Orthorhombic Ca2Cu8Sb3As from first principles

Ca2Cu8Sb3As was derived from CaCu4P2 (P42/mnm) by replacing P by Sb, then replacing 25% of the Sb by As in an ordered pattern.

Method
VASP relaxed the cell in r2SCAN, with PBE PAW potentials (Ca_sv, Cu, As, Sb), a 500 eV cutoff, Gaussian smearing of 0.1 eV. A copy was also relaxed with PBEsol (GPAW) and the machine-learned potential PET-OMat-S.

Computing times, on virtual CPUs of a shared Intel Xeon server
Method | k-points | One run
r2SCAN (VASP) | 5×5×8 | not given
r2SCAN (GPAW) | 5×5×8 | 8 min on 8 CPUs
PBEsol (GPAW) | 5×5×8 | 3.3 min on 8 CPUs
PET-OMat-S | n/a | under 1 s on 1 CPU
One run is the wall time to compute the 14-atom cell from scratch, at fixed geometry with those k-points, plus any analysis of its bands, orbitals and charges, which differs between methods.

The density of states is a broadened average over interpolated bands, and can be 20% or more from the value at the Fermi level itself.

Structure
The crystal is orthorhombic (Amm2). Its primitive cell in fractional coordinates:
a, b, c = 7.767, 7.767, 4.065 Å; α, β, γ = 90°, 90°, 91.59°
As 0.2869 0.2869 0
Sb 0.7286 0.7286 0
Sb 0.2197 0.7831 0.5
Sb 0.7831 0.2197 0.5
Ca 0.0131 0.0131 0
Ca 0.4968 0.4968 0.5
Cu 0.151 0.5703 0
Cu 0.8497 0.4177 0
Cu 0.9205 0.6133 0.5
Cu 0.104 0.3453 0.5
Cu 0.6133 0.9205 0.5
Cu 0.3453 0.104 0.5
Cu 0.4177 0.8497 0
Cu 0.5703 0.151 0

Properties
Formation energy (eV/atom): r2SCAN gives −0.300, PBEsol gives −0.271, PET-OMat-S gives −0.251
Volume per atom (Å³): r2SCAN gives 17.51, PBEsol gives 17.07, PET-OMat-S gives 17.81
Bulk modulus (GPa): PET-OMat-S gives 77
Density of states within 0.4 eV of E_F (states/eV per atom): r2SCAN gives 0.24, PBEsol gives 0.27

It has no band gap in r2SCAN.

Stability
At 0 K, PET-OMat-S finds no imaginary vibration in a supercell of 28 atoms. Its r2SCAN energy of mixing from CaCu4Sb2 and CaCu4As2 in the P42/mnm structure is +6 meV/atom.